Relaxed structures: Cs2TiCl6

Films of Cs2TiCl6 with (111) faces were cut to different thicknesses. Each has the bulk's composition, and bare surfaces. The in-plane lattice was held at the bulk's, and all atoms relaxed.

The (111) surface of Cs2TiCl6 (Fm-3m), 5.9 Å film, relaxed in PBEsol (GPAW):
9
Lattice="7.1831 0 0 -3.5915 6.2207 0 0 0 15.9385" pbc="T T F"
Cs 0 0 6.629
Cl -1.658 3.19 6.615
Cl 1.658 3.19 6.615
Cl 0 6.062 6.615
Ti 0 4.147 7.969
Cs 3.592 2.074 9.31
Cl 0 2.233 9.323
Cl -1.658 5.104 9.323
Cl 1.658 5.104 9.323

The (111) surface of Cs2TiCl6 (Fm-3m), 11.8 Å film, relaxed in PBEsol (GPAW):
18
Lattice="7.1831 0 0 -3.5915 6.2207 0 0 0 21.8155" pbc="T T F"
Cs 0 0 6.626
Cl -1.665 3.186 6.588
Cl 1.665 3.186 6.588
Cl 0 6.069 6.588
Ti 0 4.147 7.905
Cl 0 2.242 9.296
Cl -1.65 5.1 9.296
Cl 1.65 5.1 9.296
Cs 3.592 2.074 9.455
Cs 0 4.147 12.361
Cl 1.942 1.121 12.52
Cl 5.241 1.121 12.52
Cl 3.592 3.979 12.52
Ti 3.592 2.074 13.911
Cs 0 0 15.189
Cl 3.592 0.151 15.227
Cl 1.927 3.035 15.227
Cl 5.256 3.035 15.227

The (111) surface of Cs2TiCl6 (Fm-3m), 17.6 Å film, relaxed in PBEsol (GPAW):
27
Lattice="7.1831 0 0 -3.5915 6.2207 0 0 0 27.6925" pbc="T T F"
Cs 0 0 6.608
Cl -1.664 3.186 6.57
Cl 1.664 3.186 6.57
Cl 0 6.069 6.57
Ti 0 4.147 7.887
Cl 0 2.242 9.278
Cl -1.65 5.1 9.278
Cl 1.65 5.1 9.278
Cs 3.592 2.074 9.433
Cs 0 4.147 12.349
Cl 1.935 1.117 12.493
Cl 5.248 1.117 12.493
Cl 3.592 3.987 12.493
Ti 3.592 2.074 13.846
Cl 3.592 0.161 15.199
Cl 1.935 3.03 15.199
Cl 5.248 3.03 15.199
Cs 0 0 15.343
Cs 3.592 2.074 18.26
Cl 0 1.905 18.415
Cl -1.942 5.268 18.415
Cl 1.942 5.268 18.415
Ti 0 0 19.805
Cl 1.664 0.961 21.122
Cl 5.519 0.961 21.122
Cs 0 4.147 21.084
Cl 3.592 4.299 21.122
